Crystal record: MnFePd4Al8 (P2/m)

This crystal was built from MnPt2Al4 (R-3m) by replacing Pt by Pd, then replacing 50% of the Mn by Fe in an ordered pattern.

We optimised the atoms and lattice with plane-wave r2SCAN in VASP, keeping the symmetry. For comparison we relaxed it with PBEsol (VASP) and the machine-learned potential PET-OMat-S.

Computing times, on virtual CPUs of a shared Intel Xeon server
Method | k-points | One run
r2SCAN (VASP) | 8×5×5 | not given
PBEsol (VASP) | 8×5×5 | not given
r2SCAN+SOC (VASP) | 8×5×5 | not given
LAK (VASP) | 8×5×5 | not given
PET-OMat-S | n/a | under 1 s on 1 CPU
PBEsol+DMFT (w2dynamics) | 8×6×6 | 12 min on 16 CPUs
One run is the wall time to compute the 14-atom cell from scratch, at fixed geometry with those k-points, plus any analysis of its bands, orbitals and charges, which differs between methods. DMFT's k-points and times are for primitive cells, which can have fewer atoms, and one run covers its bands and all the iterations of its loop.

r2SCAN tends to overstate a metal's moments. The formation energy's elemental references include antiferromagnetic fcc Mn. The density of states is a broadened average over interpolated bands, and can be 20% or more from the value at the Fermi level itself. The spins were started parallel, and another order may lie lower.

The crystal is monoclinic (P2/m). Its primitive cell in extended XYZ format, in Å:
14
Lattice="-4.2199 0 0 0 -2.4542 6.7979 0 7.3283 -0.0122" pbc="T T T"
Al 0 -0.029 2.588
Al -2.11 3.682 2.625
Al 0 4.904 4.198
Al -2.11 1.192 4.16
Al -2.11 6.184 0.903
Al 0 2.367 0.992
Al -2.11 -1.31 5.883
Al 0 2.507 5.794
Fe 0 0 0
Mn -2.11 3.664 -0.006
Pd 0 0.014 5.181
Pd -2.11 3.636 5.111
Pd 0 4.86 1.605
Pd -2.11 1.238 1.674

At 0 K, PET-OMat-S finds no imaginary vibration in a supercell of 28 atoms. Its r2SCAN energy of mixing from MnPd2Al4 and FePd2Al4 in the R-3m structure is −9 meV/atom.

Formation energy (eV/atom): r2SCAN gives −0.639, PBEsol gives −0.630, PET-OMat-S gives −0.620
Spin moment per atom (μB): r2SCAN gives 0.29, PBEsol gives 0.14
Volume per atom (Å³): r2SCAN gives 15.01, PBEsol gives 14.65, PET-OMat-S gives 15.06
Bulk modulus (GPa): PET-OMat-S gives 131
Density of states within 0.4 eV of E_F (states/eV per atom): r2SCAN gives 0.35, PBEsol gives 0.48

It has no band gap in r2SCAN. Dynamical mean-field theory (PBEsol+DMFT in w2dynamics; U = 6.6 eV and J = 0.82 eV on Fe d; U = 6 eV and J = 0.76 eV on Mn d) describes the paramagnet at 600 K. Such results depend on U and J. The paramagnet is a metal whose carriers scatter strongly off the large moments of Mn, so no mass enhancement is given. It has unscreened d moments of up to 2.6 μB.